Relaxed structures: GaBPSb

In GaBPSb, every P atom was replaced by N or As. Each began in the structure of GaBPSb, and the atoms and the lattice relaxed within its symmetry.

GaBNSb (R3m), unstable to distortion according to a learned potential, relaxed in rev-vdW-DF2 (VASP):
{"group": "R3m", "cell": {"a": 2.814, "c": 24.973}, "sites": [["B", "3a", 0, 0, 0.4816], ["Ga", "3a", 0, 0, 0.0467], ["N", "3a", 0, 0, 0.1367], ["Sb", "3a", 0, 0, 0.585]]}

GaBAsSb (R3m), unstable to distortion according to a learned potential, relaxed in rev-vdW-DF2 (VASP):
{"group": "R3m", "cell": {"a": 3.319, "c": 25.573}, "sites": [["As", "3a", 0, 0, 0.864], ["B", "3a", 0, 0, 0.5046], ["Ga", "3a", 0, 0, 0.9686], ["Sb", "3a", 0, 0, 0.4128]]}

GaBAsSb (R3m), held on the lattice of GaBPSb, relaxed in rev-vdW-DF2 (VASP):
{"group": "R3m", "cell": {"a": 3.186, "c": 25.506}, "sites": [["As", "3a", 0, 0, 0.8654], ["B", "3a", 0, 0, 0.5036], ["Ga", "3a", 0, 0, 0.9679], ["Sb", "3a", 0, 0, 0.413]]}
